Crystal record: InGaAl2Sb4 (C2/m)

InGaAl2Sb4 was derived from InGaAl2As4 (C2/m; itself made from AlAs by substitution) by replacing As by Sb.

The geometry is from PBEsol (our DFT code, 420 eV cutoff) under symmetry constraints. Values from the machine-learned potential MACE-MPA-0 and r2SCAN (our DFT code) follow a separate relaxation.

Computing times, on virtual CPUs of a shared AMD EPYC server
Method | k-points | One run
PBEsol (our DFT code) | 11×11×6 | 2.7 min on 1 CPU
OFR2 (VASP) | 11×11×6 | not given
r2SCAN (our DFT code) | 11×11×6 | 93 s on 2 CPUs
HSE06 (our DFT code) | 9×9×5 | 44 s on 12 CPUs
MACE-MPA-0 | n/a | under 1 s on 1 CPU
One run is the wall time to compute the 8-atom cell from scratch, at fixed geometry with those k-points, plus any analysis of its bands, orbitals and charges, which differs between methods.

A machine-learned potential finds that this structure, once disturbed, distorts and gains at least 31 meV per atom. The density of states is a broadened average over interpolated bands, and can be 20% or more from the value at the Fermi level itself.

The crystal is monoclinic (C2/m). Its primitive cell in JSON:
{"lattice_angstrom": [[6.9522, -2.0263, 0.0748], [6.9522, 2.0263, 0.0748], [-1.1963, 0.0, 6.8614]], "species": ["Al", "Al", "Ga", "Sb", "Sb", "Sb", "Sb", "In"], "fractional": [[0.7581, 0.7581, 0.2507], [0.2419, 0.2419, 0.7493], [0.0, 0.0, 0.0], [0.8632, 0.8632, 0.635], [0.3708, 0.3708, 0.1101], [0.6292, 0.6292, 0.8899], [0.1368, 0.1368, 0.365], [0.5, 0.5, 0.5]]}

Property | PBEsol | MACE-MPA-0 | r2SCAN
Formation energy (eV/atom) | 0.020 | 0.022 | 0.025
Volume per atom (Å³) | 24.21 | 25.12 | 24.78
Bulk modulus (GPa) | n/a | 46 | 60
Density of states within 0.4 eV of E_F (states/eV per atom) | 0.52 | n/a | 0.51
Shear modulus (GPa) | n/a | 20 | 19
Debye temperature from elasticity (K) | n/a | 210 | 204

It has no band gap in PBEsol, and the states at the Fermi level are mainly Sb p. It has none in HSE06 either.

At 0 K, PBEsol finds no imaginary vibration at the zone centre, though MACE-MPA-0 finds a vibration that is very soft or unstable.